Crystal record: La2Ni3Zn3Si3 (P-62m)

The starting structure is that of La2Zn6Ge3 (P-62m), with the Zn on one of its sites replaced by Ni, and Ge replaced by Si.

Method
VASP relaxed the atoms and the lattice in PBE, with PBE PAW potentials (Si, Ni_pv, Zn, La), a 520 eV cutoff, Gaussian smearing of 0.1 eV and 4×4×7 k-points along the computed cell's own vectors. The spins are collinear and spin–orbit coupling is left out, so no moment has an orbital part. An atom's moment is the part within a sphere round it, so the atoms' moments needn't add up to the cell's.

Computing times, on virtual CPUs of a shared server
Method | k-points | Work | Runs | Total CPU time
PBE (VASP) | 4×4×7 | 1 cell of 11 atoms, relaxed | 7 | 9.7 h
A total includes any relaxation, mostly from another method's geometry, and further runs for band edges, spin states, other properties or references, whose cells and meshes can differ.

The PBE formation energy is against the pure elements, each relaxed by the same method, and has no fitted corrections. In a test on known compounds, such values lay typically 0.05 eV per atom from measured enthalpies, and over 0.18 in one case of ten. It doesn't show whether the crystal is stable against other compounds.

Structure
The crystal is hexagonal (P-62m). Its 11-atom cell in fractional coordinates:
a, b, c = 7.508, 7.508, 3.939 Å; α, β, γ = 90°, 90°, 120°
Si 0.3613 0 0.5
Si 0.6387 0.6387 0.5
Si 0 0.3613 0.5
Ni 0.1934 0 0
Ni 0.8066 0.8066 0
Ni 0 0.1934 0
Zn 0.7274 0 0.5
Zn 0 0.7274 0.5
Zn 0.2726 0.2726 0.5
La 0.6667 0.3333 0
La 0.3333 0.6667 0

Spin moments in μB, in the same order of atoms:
PBE: 0.00 0.00 0.00 0.00 0.00 0.00 0.00 0.00 0.00 0.00 0.00

Results
Property | Method and value
Net spin moment of the 11-atom cell | PBE gives 0.00 μB
Formation energy | PBE gives −0.461 eV/atom
Volume | PBE gives 17.48 Å³ per atom

In PBE the state given has no atom with a moment of 0.1 μB or more, and no gap or one of under 0.1 eV. Its spins started with sizes of 1.5 μB on Ni. The crystal was first relaxed from a start with parallel spins, and two other patterns of signs were then tried at that geometry. Both ended with much the same moments as the first. An order that wasn't tried may lie lower. The relaxation kept the symmetry of the atoms and their starting spins. Any distortions of under 0.02 Å were then averaged out.